Relaxed structures: VCoPt14

One point defect at a time was put into VCoPt14: Co-on-Pt antisite (site 1 of 5); Co-on-Pt antisite (site 3 of 5). The perfect cell has 32 atoms. Its lattice was held, and the atoms relaxed.

VCoPt14 (P4/mmm), spin-polarized, relaxed in r2SCAN:
{"group": "P4/mmm", "cell": {"a": 5.497, "c": 7.915}, "sites": [["Co", "1c", 0.5, 0.5, 0], ["Pt", "1b", 0, 0, 0.5], ["Pt", "1d", 0.5, 0.5, 0.5], ["Pt", "2e", 0, 0.5, 0.5], ["Pt", "2f", 0, 0.5, 0], ["Pt", "8r", 0.2489, 0.2489, 0.2406], ["V", "1a", 0, 0, 0]]}

VCoPt14 (P4/mmm), spin-polarized, relaxed in PBEsol:
{"group": "P4/mmm", "cell": {"a": 5.475, "c": 7.811}, "sites": [["Co", "1c", 0.5, 0.5, 0], ["Pt", "1b", 0, 0, 0.5], ["Pt", "1d", 0.5, 0.5, 0.5], ["Pt", "2e", 0, 0.5, 0.5], ["Pt", "2f", 0, 0.5, 0], ["Pt", "8r", 0.2494, 0.2494, 0.24], ["V", "1a", 0, 0, 0]]}

A neutral Co-on-Pt antisite (site 1 of 5) in VCoPt14 (P4/mmm), 32-atom cell, spin-polarized, relaxed in r2SCAN:
{"group": "I4/mmm", "cell": {"a": 7.774, "c": 15.829}, "sites": [["Co", "2a", 0, 0, 0], ["Co", "4d", 0, 0.5, 0.25], ["Pt", "2b", 0, 0, 0.5], ["Pt", "4c", 0, 0.5, 0], ["Pt", "8f", 0.25, 0.25, 0.25], ["Pt", "8h", 0.2468, 0.2468, 0], ["Pt", "16n", 0, 0.2463, 0.1281], ["Pt", "16n", 0, 0.2497, 0.371], ["V", "4e", 0, 0, 0.2502]]}

A neutral Co-on-Pt antisite (site 1 of 5) in VCoPt14 (P4/mmm), 32-atom cell, spin-polarized, relaxed in PBEsol:
{"group": "I4/mmm", "cell": {"a": 7.743, "c": 15.621}, "sites": [["Co", "2a", 0, 0, 0], ["Co", "4d", 0, 0.5, 0.25], ["Pt", "2b", 0, 0, 0.5], ["Pt", "4c", 0, 0.5, 0], ["Pt", "8f", 0.25, 0.25, 0.25], ["Pt", "8h", 0.2461, 0.2461, 0], ["Pt", "16n", 0, 0.2461, 0.1285], ["Pt", "16n", 0, 0.2501, 0.3706], ["V", "4e", 0, 0, 0.2506]]}

A neutral Co-on-Pt antisite (site 3 of 5) in VCoPt14 (P4/mmm), 32-atom cell, spin-polarized, relaxed in r2SCAN:
{"group": "Fmmm", "cell": {"a": 10.994, "b": 10.994, "c": 15.829}, "sites": [["Co", "4a", 0, 0, 0], ["Co", "8c", 0, 0.25, 0.25], ["Pt", "4b", 0, 0, 0.5], ["Pt", "8e", 0.25, 0.25, 0], ["Pt", "8f", 0.25, 0.25, 0.25], ["Pt", "8g", 0.2439, 0, 0], ["Pt", "8h", 0, 0.2455, 0], ["Pt", "8i", 0, 0, 0.2507], ["Pt", "32p", 0.1244, 0.1237, 0.1287], ["Pt", "32p", 0.126, 0.1246, 0.3716], ["V", "8d", 0.25, 0, 0.25]]}

A neutral Co-on-Pt antisite (site 3 of 5) in VCoPt14 (P4/mmm), 32-atom cell, spin-polarized, relaxed in PBEsol:
{"group": "Fmmm", "cell": {"a": 10.95, "b": 10.95, "c": 15.621}, "sites": [["Co", "4a", 0, 0, 0], ["Co", "8c", 0, 0.25, 0.25], ["Pt", "4b", 0, 0, 0.5], ["Pt", "8e", 0.25, 0.25, 0], ["Pt", "8f", 0.25, 0.25, 0.25], ["Pt", "8g", 0.2443, 0, 0], ["Pt", "8h", 0, 0.2457, 0], ["Pt", "8i", 0, 0, 0.2506], ["Pt", "32p", 0.1239, 0.1237, 0.1289], ["Pt", "32p", 0.1258, 0.1249, 0.3709], ["V", "8d", 0.25, 0, 0.25]]}
